Relaxed structures: CdHgZn6S8

One point defect at a time was put into CdHgZn6S8: S vacancy (site 1 of 8); S vacancy (site 4 of 8). The perfect cell has 48 atoms. Its lattice was held, and the atoms relaxed.

A neutral S vacancy (site 1 of 8) in CdHgZn6S8 (P3m1), 48-atom cell, relaxed in PBEsol (VASP):
{"group": "P31m", "cell": {"a": 6.68, "c": 25.586}, "sites": [["Cd", "3c", 0, 0.7422, 0.5127], ["Hg", "3c", 0, 0.3237, 0.368], ["S", "1a", 0, 0, 0.0263], ["S", "2b", "1/3", "2/3", 0.0263], ["S", "2b", "1/3", "2/3", 0.5404], ["S", "3c", 0, 0.3331, 0.7835], ["S", "3c", 0, 0.3338, 0.269], ["S", "3c", 0, 0.6628, 0.4137], ["S", "3c", 0, 0.6646, 0.6622], ["S", "3c", 0, 0.6667, 0.1479], ["S", "3c", 0, 0.6667, 0.9051], ["Zn", "1a", 0, 0, 0.1184], ["Zn", "1a", 0, 0, 0.6416], ["Zn", "2b", "1/3", "2/3", 0.1184], ["Zn", "2b", "1/3", "2/3", 0.6293], ["Zn", "3c", 0, 0.3334, 0.8756], ["Zn", "3c", 0, 0.6659, 0.7542], ["Zn", "3c", 0, 0.6667, 0.997], ["Zn", "3c", 0, 0.6672, 0.2399]]}

A neutral S vacancy (site 4 of 8) in CdHgZn6S8 (P3m1), 48-atom cell, relaxed in PBEsol (VASP):
47
Lattice="5.7851 3.34 0 0 -6.68 0 0 0 -25.5863" pbc="T T T"
Zn 2.031 -3.424 -25.576
Zn 3.973 -0.062 -25.575
Zn 0.205 -0.131 -24.992
S 1.91 -3.258 -23.247
S 3.776 -0.022 -23.246
Zn 1.408 -0.815 -22.819
Zn 3.57 -4.59 -22.423
Zn 5.761 -0.775 -22.413
S 1.801 -1.029 -20.365
S 3.785 -4.384 -20.167
S 5.698 -1.066 -20.16
Zn 1.839 -3.213 -19.472
Zn 3.71 0.034 -19.471
Zn 5.755 -3.312 -19.425
S 1.867 -3.275 -17.146
S 5.723 -3.288 -17.116
S 3.783 0.047 -17.146
Zn 1.871 -5.507 -16.368
Zn 3.792 -2.172 -16.359
Zn 5.721 1.158 -16.369
S 1.892 -5.532 -14.054
S 5.746 1.142 -14.054
S 3.821 -2.196 -14.047
Cd 1.89 -3.308 -12.954
Cd 5.752 -3.311 -12.954
Cd 3.819 0.032 -12.954
S 1.955 -3.359 -10.456
S 0.025 -0.018 -10.453
S 3.883 -0.021 -10.456
Hg 0.031 -4.472 -9.272
Hg 1.959 -1.136 -9.274
Hg 3.884 2.201 -9.273
S 0.061 -4.49 -6.769
S 1.987 -1.16 -6.771
S 3.909 2.173 -6.769
Zn 1.994 -3.382 -5.993
Zn 3.915 -0.055 -5.994
Zn 0.052 -0.044 -6.034
S 2.028 -3.395 -3.665
S 0.083 -0.061 -3.72
S 3.942 -0.078 -3.666
Zn 0.086 -2.268 -2.931
Zn 3.981 -2.312 -2.854
Zn 1.995 1.039 -2.929
S 0.111 -2.249 -0.614
S 1.993 1.012 -0.612
S 4.06 -2.355 -0.511
